Relaxed structures: NiZnSn2

Films of NiZnSn2 with (10-10) faces were cut to different thicknesses. Each has the bulk's composition, and bare surfaces. The in-plane lattice was held at the bulk's, and all atoms relaxed.

The (10-10) surface of NiZnSn2 (P-3m1), 3.6 Å film, relaxed in PBEsol (VASP):
4
Lattice="4.1639 0 0 0 4.9783 0 0 0 15.404" pbc="T T F"
Sn 0 1.386 6.748
Zn 2.082 0 7.702
Ni 2.082 2.489 7.702
Sn 0 3.593 8.656

The (10-10) surface of NiZnSn2 (P-3m1), 7.2 Å film, relaxed in PBEsol (VASP):
8
Lattice="4.1639 0 0 0 4.9783 0 0 0 19.01" pbc="T T F"
Sn 0 1.408 6.68
Zn 2.082 4.826 7.598
Ni 2.082 2.335 7.789
Sn 0 3.546 8.814
Sn 2.082 1.432 10.196
Ni 0 2.644 11.221
Zn 0 0.152 11.413
Sn 2.082 3.57 12.33

The (10-10) surface of NiZnSn2 (P-3m1), 10.8 Å film, relaxed in PBEsol (VASP):
12
Lattice="4.1639 0 0 0 4.9783 0 0 0 22.6161" pbc="T T F"
Sn 0 1.413 6.668
Zn 2.082 4.834 7.669
Ni 2.082 2.343 7.78
Sn 0 3.497 8.854
Sn 2.082 1.406 10.148
Zn 0 0 11.308
Ni 0 2.489 11.308
Sn 2.082 3.572 12.468
Sn 0 1.481 13.762
Ni 2.082 2.636 14.836
Zn 2.082 0.144 14.948
Sn 0 3.566 15.948

The (10-10) surface of NiZnSn2 (P-3m1), 14.4 Å film, relaxed in PBEsol (VASP):
16
Lattice="4.1639 0 0 0 4.9783 0 0 0 26.2221" pbc="T T F"
Sn 0 1.428 6.617
Zn 2.082 4.837 7.639
Ni 2.082 2.35 7.755
Sn 0 3.495 8.854
Sn 2.082 1.397 10.13
Ni 0 2.464 11.306
Zn 0 4.946 11.309
Sn 2.082 3.521 12.505
Sn 0 1.458 13.717
Zn 2.082 0.032 14.913
Ni 2.082 2.514 14.916
Sn 0 3.581 16.092
Sn 2.082 1.483 17.368
Ni 0 2.628 18.467
Zn 0 0.141 18.583
Sn 2.082 3.55 19.605
